Relaxed structures: Ga4Se3S

One point defect at a time was put into a sheet of Ga4Se3S: S vacancy; Se-on-Ga antisite (site 4 of 4). The perfect cell has 32 atoms. Its lattice was held, and the atoms relaxed.

A neutral S vacancy in a sheet of Ga4Se3S, 32-atom cell, relaxed in r2SCAN (VASP):
31
Lattice="-7.447 -6.4462 0 7.447 -6.4462 0 0 0 17.8362" pbc="T T F"
Se 1.862 -5.891 6.354
Se -5.585 -5.91 6.543
Se -1.883 -5.893 6.548
Se 5.606 -5.893 6.548
Se -3.722 -9.142 6.555
Se 0.013 -9.118 6.55
Se 3.71 -9.118 6.55
Se -0.001 -2.696 6.555
Ga 0.056 -6.922 7.627
Ga 3.668 -6.922 7.627
Ga -1.846 -10.188 7.731
Ga 1.862 -10.213 7.732
Ga -3.732 -6.997 7.726
Ga 1.862 -3.821 7.712
Ga -1.878 -3.742 7.731
Ga 0.009 -0.55 7.726
Ga 0.081 -6.804 10.095
Ga 3.642 -6.804 10.095
Ga 1.862 -4.254 10.142
Ga -1.839 -10.204 10.165
Ga 1.862 -10.209 10.168
Ga -3.756 -7.024 10.165
Ga -1.884 -3.758 10.165
Ga 0.033 -0.578 10.165
S -1.863 -5.912 11.129
S 5.587 -5.912 11.129
S -5.585 -5.905 11.181
Se -3.794 -9.261 11.276
Se 0.03 -9.006 11.292
Se 3.694 -9.006 11.292
Se 0.071 -2.814 11.276

A neutral S vacancy in a sheet of Ga4Se3S, 32-atom cell, relaxed in PBEsol (GPAW):
31
Lattice="-7.4274 -6.4219 0 7.4274 -6.4219 0 0 0 17.8362" pbc="T T F"
Se 1.857 -5.869 6.298
Se -3.714 -9.112 6.532
Se 0.016 -9.082 6.528
Se 3.698 -9.082 6.528
Se -5.571 -5.889 6.517
Se -1.878 -5.874 6.53
Se 5.592 -5.874 6.53
Se 0 -2.69 6.532
Ga 0.069 -6.887 7.627
Ga 3.645 -6.887 7.627
Ga 1.857 -10.176 7.736
Ga -1.839 -10.149 7.733
Ga -3.725 -6.972 7.731
Ga 1.857 -3.825 7.698
Ga -1.875 -3.727 7.733
Ga 0.012 -0.55 7.731
Ga 0.135 -6.753 10.103
Ga 3.579 -6.753 10.103
Ga 1.857 -4.251 10.134
Ga -1.828 -10.162 10.169
Ga 1.857 -10.17 10.176
Ga -3.741 -7.004 10.173
Ga -1.886 -3.74 10.169
Ga 0.028 -0.582 10.173
S -5.571 -5.886 11.218
S -1.844 -5.897 11.152
S 5.558 -5.897 11.152
Se -3.798 -9.241 11.296
Se 0.033 -8.955 11.313
Se 3.681 -8.955 11.313
Se 0.085 -2.819 11.296

A neutral Se-on-Ga antisite (site 4 of 4) in a sheet of Ga4Se3S, 32-atom cell, spin-polarized, relaxed in r2SCAN (VASP):
32
Lattice="-7.447 -6.4462 0 7.447 -6.4462 0 0 0 17.8362" pbc="T T F"
Se -5.38 -5.738 6.156
Se 5.38 -5.738 6.156
Se 0 -9.072 6.498
Se -1.814 -5.832 6.525
Se 1.814 -5.832 6.525
Se -3.77 -9.053 6.557
Se 3.77 -9.053 6.557
Se 0 -2.53 6.802
Ga -1.872 -10.252 7.561
Ga 1.872 -10.252 7.561
Ga -3.806 -6.84 7.596
Ga 3.806 -6.84 7.596
Ga 0 -6.948 7.703
Ga -1.915 -3.755 7.793
Ga 1.915 -3.755 7.793
Se 0 -0.567 8.128
Ga -1.836 -10.315 10.024
Ga 1.836 -10.315 10.024
Ga -3.754 -6.971 10.055
Ga 0 -6.994 10.129
Ga 3.754 -6.971 10.055
Ga -1.874 -3.859 10.217
Ga 1.874 -3.859 10.217
Ga 0 -0.724 10.54
Se -3.67 -9.161 11.239
Se 0 -9.207 11.231
Se 3.67 -9.161 11.239
S -1.889 -5.991 11.159
S 1.889 -5.991 11.159
S -5.574 -5.947 11.198
S 5.574 -5.947 11.198
Se 0 -2.906 11.541

A neutral Se-on-Ga antisite (site 4 of 4) in a sheet of Ga4Se3S, 32-atom cell, spin-polarized, relaxed in PBEsol (GPAW):
32
Lattice="-7.4274 -6.4219 0 7.4274 -6.4219 0 0 0 17.8362" pbc="T T F"
Se -5.387 -5.734 6.143
Se 5.387 -5.734 6.143
Se -3.75 -9.024 6.529
Se 0 -9.038 6.472
Se 3.75 -9.024 6.529
Se -1.813 -5.807 6.493
Se 1.813 -5.807 6.493
Se 0 -2.509 6.781
Ga -1.861 -10.22 7.565
Ga 1.861 -10.22 7.565
Ga -3.794 -6.815 7.6
Ga 3.794 -6.815 7.6
Ga 0 -6.918 7.699
Ga -1.916 -3.737 7.792
Ga 1.916 -3.737 7.792
Se 0 -0.522 8.086
Ga -1.83 -10.281 10.029
Ga 1.83 -10.281 10.029
Ga 0 -6.967 10.131
Ga -3.743 -6.945 10.06
Ga 3.743 -6.945 10.06
Ga -1.871 -3.84 10.22
Ga 1.871 -3.84 10.22
Ga 0 -0.728 10.512
S -1.884 -5.972 11.193
S 1.884 -5.972 11.193
S -5.554 -5.924 11.23
S 5.554 -5.924 11.23
Se 0 -9.172 11.257
Se -3.653 -9.125 11.266
Se 3.653 -9.125 11.266
Se 0 -2.902 11.561
